Relaxed structures: CaHg

In strained CaHg, one Hg atom in 16 was replaced by Ga or In. All runs used one cell of 32 atoms, in which the atoms and the lattice normal to the strained plane relaxed.

CaHg (Cmmm), under +1% of biaxial strain in the (110) plane, relaxed in PBEsol:
{"group": "Cmmm", "cell": {"a": 5.228, "b": 5.312, "c": 3.756}, "sites": [["Ca", "2a", 0, 0, 0], ["Hg", "2c", 0, 0.5, 0.5]]}

Ga substituting for Hg in CaHg (Cmmm), under +1% of biaxial strain in the (110) plane, 1 in 16, relaxed in PBEsol:
{"group": "Immm", "cell": {"a": 10.427, "b": 10.624, "c": 15.025}, "sites": [["Ca", "8l", 0, 0.2491, 0.1254], ["Ca", "8l", 0, 0.2517, 0.3758], ["Ca", "8m", 0.2483, 0.5, 0.3759], ["Ca", "8m", 0.2492, 0, 0.3746], ["Ga", "2b", 0, 0.5, 0.5], ["Hg", "2a", 0, 0, 0], ["Hg", "2c", 0, 0, 0.5], ["Hg", "2d", 0, 0.5, 0], ["Hg", "4i", 0, 0, 0.2498], ["Hg", "4j", 0, 0.5, 0.2504], ["Hg", "8k", 0.25, 0.25, 0.25], ["Hg", "8n", 0.2495, 0.2508, 0.5]]}

In substituting for Hg in CaHg (Cmmm), under +1% of biaxial strain in the (110) plane, 1 in 16, relaxed in PBEsol:
{"group": "Immm", "cell": {"a": 10.478, "b": 10.624, "c": 15.025}, "sites": [["Ca", "8l", 0, 0.2472, 0.3735], ["Ca", "8l", 0, 0.2504, 0.1248], ["Ca", "8m", 0.2469, 0, 0.1266], ["Ca", "8m", 0.2495, 0.5, 0.1247], ["Hg", "2a", 0, 0, 0], ["Hg", "2c", 0, 0, 0.5], ["Hg", "2d", 0, 0.5, 0], ["Hg", "4i", 0, 0, 0.2503], ["Hg", "4j", 0, 0.5, 0.2525], ["Hg", "8k", 0.25, 0.25, 0.25], ["Hg", "8n", 0.2474, 0.2532, 0.5], ["In", "2b", 0, 0.5, 0.5]]}
